Relaxed structures: GeBi2Se2Te2

In GeBi2Se2Te2, every Bi atom was replaced by Sc, Ga or Sb. Each began in the structure of GeBi2Se2Te2, and the atoms and the lattice relaxed within its symmetry.

GeBi2Se2Te2 (R-3m), relaxed in rVV10:
{"group": "R-3m", "cell": {"a": 4.276, "c": 39.974}, "sites": [["Bi", "6c", 0, 0, 0.1336], ["Ge", "3a", 0, 0, 0], ["Se", "6c", 0, 0, 0.2961], ["Te", "6c", 0, 0, 0.4207]]}
